Relaxed structures: Mg2VO4

In Mg2VO4, one Mg atom in 8 was replaced by Zr, Re or Ir. All runs used one cell of 28 atoms, in which the atoms and the lattice relaxed.

Zr substituting for Mg in Mg2VO4 (Fd-3m), 1 in 8, spin-polarized, relaxed in PBEsol:
{"group": "P2/m", "cell": {"a": 5.98, "b": 5.943, "c": 8.415, "beta": 90.3}, "sites": [["Mg", "1d", 0.5, 0, 0], ["Mg", "1f", 0, 0.5, 0.5], ["Mg", "1h", 0.5, 0.5, 0.5], ["Mg", "4o", 0.2587, 0.2532, 0.7442], ["O", "2m", 0.0053, 0, 0.751], ["O", "2m", 0.4997, 0, 0.7517], ["O", "2n", 0.0093, 0.5, 0.7473], ["O", "2n", 0.4962, 0.5, 0.7454], ["O", "4o", 0.2502, 0.2532, 0.4999], ["O", "4o", 0.2505, 0.2436, 0.9957], ["V", "2m", 0.255, 0, 0.3787], ["V", "2n", 0.2474, 0.5, 0.1346], ["Zr", "1a", 0, 0, 0]]}

Zr substituting for Mg in Mg2VO4 (Fd-3m), 1 in 8, spin-polarized, relaxed in r2SCAN:
{"group": "P2/m", "cell": {"a": 6.018, "b": 6.001, "c": 8.339, "beta": 90.36}, "sites": [["Mg", "1d", 0.5, 0, 0], ["Mg", "1f", 0, 0.5, 0.5], ["Mg", "1h", 0.5, 0.5, 0.5], ["Mg", "4o", 0.2594, 0.2562, 0.7446], ["O", "2m", 0.0074, 0, 0.7456], ["O", "2m", 0.4992, 0, 0.7459], ["O", "2n", 0.0158, 0.5, 0.7437], ["O", "2n", 0.4908, 0.5, 0.742], ["O", "4o", 0.2507, 0.2375, 0.9944], ["O", "4o", 0.2508, 0.2533, 0.4944], ["V", "2m", 0.2536, 0, 0.381], ["V", "2n", 0.2476, 0.5, 0.135], ["Zr", "1a", 0, 0, 0]]}

Zr substituting for Mg in Mg2VO4 (Fd-3m), 1 in 8, spin-polarized, relaxed in HSE06:
{"group": "P2/m", "cell": {"a": 6.011, "b": 6.0, "c": 8.345, "beta": 90.32}, "sites": [["Mg", "1d", 0.5, 0, 0], ["Mg", "1f", 0, 0.5, 0.5], ["Mg", "1h", 0.5, 0.5, 0.5], ["Mg", "4o", 0.2595, 0.2573, 0.745], ["O", "2m", 0.0041, 0, 0.7464], ["O", "2m", 0.4988, 0, 0.2551], ["O", "2n", 0.0162, 0.5, 0.7425], ["O", "2n", 0.4909, 0.5, 0.7409], ["O", "4o", 0.2497, 0.2365, 0.9938], ["O", "4o", 0.2507, 0.2503, 0.4936], ["V", "2m", 0.2534, 0, 0.3809], ["V", "2n", 0.2474, 0.5, 0.135], ["Zr", "1a", 0, 0, 0]]}

Re substituting for Mg in Mg2VO4 (Fd-3m), 1 in 8, spin-polarized, relaxed in PBEsol (doubtful):
{"group": "P2/m", "cell": {"a": 5.878, "b": 5.941, "c": 8.353, "beta": 90.7}, "sites": [["Mg", "1a", 0, 0, 0], ["Mg", "1f", 0, 0.5, 0.5], ["Mg", "1h", 0.5, 0.5, 0.5], ["Mg", "4o", 0.2516, 0.2493, 0.75], ["O", "2m", 0.0101, 0, 0.7546], ["O", "2m", 0.4856, 0, 0.2449], ["O", "2n", 0.0075, 0.5, 0.7494], ["O", "2n", 0.4929, 0.5, 0.7454], ["O", "4o", 0.2501, 0.252, 0.5014], ["O", "4o", 0.2586, 0.2491, 0.0042], ["Re", "1d", 0.5, 0, 0], ["V", "2m", 0.2388, 0, 0.3784], ["V", "2n", 0.2524, 0.5, 0.1335]]}

Re substituting for Mg in Mg2VO4 (Fd-3m), 1 in 8, spin-polarized, relaxed in r2SCAN (doubtful):
{"group": "P2/m", "cell": {"a": 5.973, "b": 5.991, "c": 8.301, "beta": 90.0}, "sites": [["Mg", "1a", 0, 0, 0], ["Mg", "1f", 0, 0.5, 0.5], ["Mg", "1h", 0.5, 0.5, 0.5], ["Mg", "4o", 0.244, 0.2542, 0.7467], ["O", "2m", 0.0065, 0, 0.7495], ["O", "2m", 0.4995, 0, 0.7564], ["O", "2n", 0.0093, 0.5, 0.7455], ["O", "2n", 0.4819, 0.5, 0.7434], ["O", "4o", 0.2499, 0.2529, 0.4953], ["O", "4o", 0.2569, 0.2334, 0.9966], ["Re", "1d", 0.5, 0, 0], ["V", "2m", 0.2442, 0, 0.3795], ["V", "2n", 0.2541, 0.5, 0.1345]]}

Ir substituting for Mg in Mg2VO4 (Fd-3m), 1 in 8, spin-polarized, relaxed in PBEsol:
{"group": "P2/m", "cell": {"a": 5.883, "b": 5.942, "c": 8.335, "beta": 90.8}, "sites": [["Ir", "1d", 0.5, 0, 0], ["Mg", "1a", 0, 0, 0], ["Mg", "1f", 0, 0.5, 0.5], ["Mg", "1h", 0.5, 0.5, 0.5], ["Mg", "4o", 0.2533, 0.2493, 0.75], ["O", "2m", 0.01, 0, 0.7542], ["O", "2m", 0.4915, 0, 0.2475], ["O", "2n", 0.0061, 0.5, 0.7488], ["O", "2n", 0.4925, 0.5, 0.7462], ["O", "4o", 0.2491, 0.2523, 0.4999], ["O", "4o", 0.255, 0.2484, 0.0022], ["V", "2m", 0.2415, 0, 0.379], ["V", "2n", 0.2475, 0.5, 0.1313]]}

Ir substituting for Mg in Mg2VO4 (Fd-3m), 1 in 8, spin-polarized, relaxed in r2SCAN:
{"group": "P2/m", "cell": {"a": 5.907, "b": 5.954, "c": 8.311, "beta": 90.52}, "sites": [["Ir", "1d", 0.5, 0, 0], ["Mg", "1a", 0, 0, 0], ["Mg", "1f", 0, 0.5, 0.5], ["Mg", "1h", 0.5, 0.5, 0.5], ["Mg", "4o", 0.2504, 0.2513, 0.7497], ["O", "2m", 0.0084, 0, 0.7508], ["O", "2m", 0.4962, 0, 0.2482], ["O", "2n", 0.0077, 0.5, 0.7459], ["O", "2n", 0.4894, 0.5, 0.7437], ["O", "4o", 0.2496, 0.2525, 0.4969], ["O", "4o", 0.253, 0.2444, 0.9994], ["V", "2m", 0.2438, 0, 0.3794], ["V", "2n", 0.2499, 0.5, 0.1315]]}

Ir substituting for Mg in Mg2VO4 (Fd-3m), 1 in 8, spin-polarized, relaxed in HSE06:
{"group": "P2/m", "cell": {"a": 5.906, "b": 5.937, "c": 8.306, "beta": 90.39}, "sites": [["Ir", "1d", 0.5, 0, 0], ["Mg", "1a", 0, 0, 0], ["Mg", "1f", 0, 0.5, 0.5], ["Mg", "1h", 0.5, 0.5, 0.5], ["Mg", "4o", 0.2494, 0.2519, 0.7497], ["O", "2m", 0.006, 0, 0.7492], ["O", "2m", 0.4967, 0, 0.2476], ["O", "2n", 0.0068, 0.5, 0.7454], ["O", "2n", 0.4895, 0.5, 0.7431], ["O", "4o", 0.2498, 0.2504, 0.4953], ["O", "4o", 0.254, 0.2437, 0.9988], ["V", "2m", 0.245, 0, 0.3779], ["V", "2n", 0.2515, 0.5, 0.1318]]}
